Relaxed structures: CdHgSSe

One point defect at a time was put into CdHgSSe: S vacancy; S-on-Hg antisite; Se-on-Hg antisite. The perfect cell has 32 atoms. Its lattice was held, and the atoms relaxed.

A neutral S vacancy in CdHgSSe (Pmm2), 32-atom cell, relaxed in PBEsol:
{"group": "Fmm2", "cell": {"a": 16.907, "b": 16.934, "c": 11.938}, "sites": [["Cd", "8d", 0.1258, 0, 0.3838], ["Cd", "8d", 0.1508, 0, 0.862], ["Cd", "16e", 0.1207, 0.2477, 0.3857], ["Hg", "8c", 0, 0.0819, 0.0943], ["Hg", "8c", 0, 0.1309, 0.6119], ["Hg", "16e", 0.2438, 0.1306, 0.1275], ["S", "4a", 0, 0, 0.5024], ["S", "8b", 0.25, 0.25, 0.4971], ["S", "8c", 0, 0.2354, 0.0092], ["S", "8d", 0.2475, 0, 0.5095], ["Se", "16e", 0.1167, 0.1239, 0.2514], ["Se", "16e", 0.1243, 0.1278, 0.7513]]}

A neutral S-on-Hg antisite in CdHgSSe (Pmm2), 32-atom cell, relaxed in PBEsol:
{"group": "Fmm2", "cell": {"a": 16.907, "b": 16.934, "c": 11.938}, "sites": [["Cd", "16e", 0.1268, 0.1184, 0.2688], ["Cd", "16e", 0.1347, 0.1228, 0.7425], ["Hg", "4a", 0, 0, 0.4872], ["Hg", "8b", 0.25, 0.25, 0.474], ["Hg", "8c", 0, 0.2305, 0.541], ["Hg", "8d", 0.2273, 0, 0.0195], ["S", "4a", 0, 0, 0.9206], ["S", "8c", 0, 0.1072, 0.8355], ["S", "8c", 0, 0.132, 0.3829], ["S", "16e", 0.2467, 0.1191, 0.8795], ["Se", "8d", 0.1026, 0, 0.138], ["Se", "8d", 0.131, 0, 0.6105], ["Se", "16e", 0.1345, 0.2434, 0.1316]]}

A neutral Se-on-Hg antisite in CdHgSSe (Pmm2), 32-atom cell, relaxed in PBEsol:
32
Lattice="-8.4533 0 5.969 8.4533 0 5.969 0 8.4672 5.969" pbc="T T T"
Hg 2.036 2.021 2.865
Hg -2.115 2.158 3.18
S 2.042 0.031 4.489
S 2.12 4.102 4.495
Cd -0.062 4.239 5.841
Cd -4.224 0.006 5.903
Cd 4.138 0.032 5.884
Se -0.117 2.102 7.38
Se 0.088 6.348 7.397
Se 4.177 6.348 7.436
Se -4.191 2.119 7.463
Se 4.262 2.111 7.463
Se -4.279 6.348 7.522
Hg 2.036 2.209 8.834
Hg -2.015 6.349 8.931
Hg -2.115 2.072 9.15
Hg 2.152 6.348 9.121
Se -5.764 6.348 9.578
S -2.153 4.258 10.42
S -2.153 8.438 10.42
S 2.12 0.128 10.464
S 2.042 4.198 10.458
S 6.26 4.322 10.456
S 6.26 8.374 10.456
Cd -4.224 4.224 11.872
Cd 4.138 4.198 11.853
Cd -0.093 4.335 11.873
Cd -0.093 8.361 11.873
Se -0.117 2.127 13.349
Se 0.183 6.348 13.447
Hg -2.014 6.348 14.749
Cd -0.062 8.458 17.779
